Relaxed structures: SrPd2In

Biaxial strain was applied to SrPd2In in the (001) plane. Positive strain is tensile. Indices refer to the conventional cell of the ordered crystal (Pmma). The atoms and the rest of the lattice relaxed, so that the only stress is the imposed one.

SrPd2In (Pmma), -2% biaxial strain in the (001) plane, relaxed in r2SCAN (VASP):
{"group": "Pmma", "cell": {"a": 5.546, "b": 4.379, "c": 7.336}, "sites": [["In", "2f", 0.25, 0.5, 0.344], ["Pd", "2b", 0, 0.5, 0], ["Pd", "2e", 0.25, 0, 0.1337], ["Sr", "2e", 0.25, 0, 0.7159]]}

SrPd2In (Pmma), -2% biaxial strain in the (001) plane, relaxed in PBEsol (VASP):
{"group": "Pmma", "cell": {"a": 5.468, "b": 4.331, "c": 7.273}, "sites": [["In", "2f", 0.25, 0.5, 0.3451], ["Pd", "2b", 0, 0.5, 0], ["Pd", "2e", 0.25, 0, 0.1293], ["Sr", "2e", 0.25, 0, 0.7145]]}

SrPd2In (Pmma), -1% biaxial strain in the (001) plane, relaxed in r2SCAN (VASP):
{"group": "Pmma", "cell": {"a": 5.603, "b": 4.424, "c": 7.277}, "sites": [["In", "2f", 0.25, 0.5, 0.3425], ["Pd", "2b", 0, 0.5, 0], ["Pd", "2e", 0.25, 0, 0.1344], ["Sr", "2e", 0.25, 0, 0.7164]]}

SrPd2In (Pmma), -1% biaxial strain in the (001) plane, relaxed in PBEsol (VASP):
{"group": "Pmma", "cell": {"a": 5.524, "b": 4.375, "c": 7.214}, "sites": [["In", "2f", 0.25, 0.5, 0.3436], ["Pd", "2b", 0, 0.5, 0], ["Pd", "2e", 0.25, 0, 0.1297], ["Sr", "2e", 0.25, 0, 0.7148]]}

SrPd2In (Pmma), +1% biaxial strain in the (001) plane, relaxed in r2SCAN (VASP):
{"group": "Pmma", "cell": {"a": 5.716, "b": 4.513, "c": 7.164}, "sites": [["In", "2f", 0.25, 0.5, 0.34], ["Pd", "2b", 0, 0.5, 0], ["Pd", "2e", 0.25, 0, 0.1374], ["Sr", "2e", 0.25, 0, 0.7177]]}

SrPd2In (Pmma), +1% biaxial strain in the (001) plane, relaxed in PBEsol (VASP):
{"group": "Pmma", "cell": {"a": 5.636, "b": 4.463, "c": 7.101}, "sites": [["In", "2f", 0.25, 0.5, 0.3414], ["Pd", "2b", 0, 0.5, 0], ["Pd", "2e", 0.25, 0, 0.1322], ["Sr", "2e", 0.25, 0, 0.7159]]}

SrPd2In (Pmma), +2% biaxial strain in the (001) plane, relaxed in r2SCAN (VASP):
{"group": "Pmma", "cell": {"a": 5.772, "b": 4.558, "c": 7.107}, "sites": [["In", "2f", 0.25, 0.5, 0.3393], ["Pd", "2b", 0, 0.5, 0], ["Pd", "2e", 0.25, 0, 0.1398], ["Sr", "2e", 0.25, 0, 0.7187]]}

SrPd2In (Pmma), +2% biaxial strain in the (001) plane, relaxed in PBEsol (VASP):
{"group": "Pmma", "cell": {"a": 5.691, "b": 4.508, "c": 7.045}, "sites": [["In", "2f", 0.25, 0.5, 0.3406], ["Pd", "2b", 0, 0.5, 0], ["Pd", "2e", 0.25, 0, 0.1343], ["Sr", "2e", 0.25, 0, 0.7167]]}

SrPd2In (Pmma), +2% biaxial strain in the (001) plane, other dimensions held, relaxed in r2SCAN (VASP):
{"group": "Pmma", "cell": {"a": 5.772, "b": 4.558, "c": 7.22}, "sites": [["In", "2f", 0.25, 0.5, 0.3356], ["Pd", "2b", 0, 0.5, 0], ["Pd", "2e", 0.25, 0, 0.1374], ["Sr", "2e", 0.25, 0, 0.7196]]}

SrPd2In (Pmma), +2% biaxial strain in the (001) plane, other dimensions held, relaxed in PBEsol (VASP):
{"group": "Pmma", "cell": {"a": 5.691, "b": 4.508, "c": 7.156}, "sites": [["In", "2f", 0.25, 0.5, 0.3371], ["Pd", "2b", 0, 0.5, 0], ["Pd", "2e", 0.25, 0, 0.1319], ["Sr", "2e", 0.25, 0, 0.7178]]}
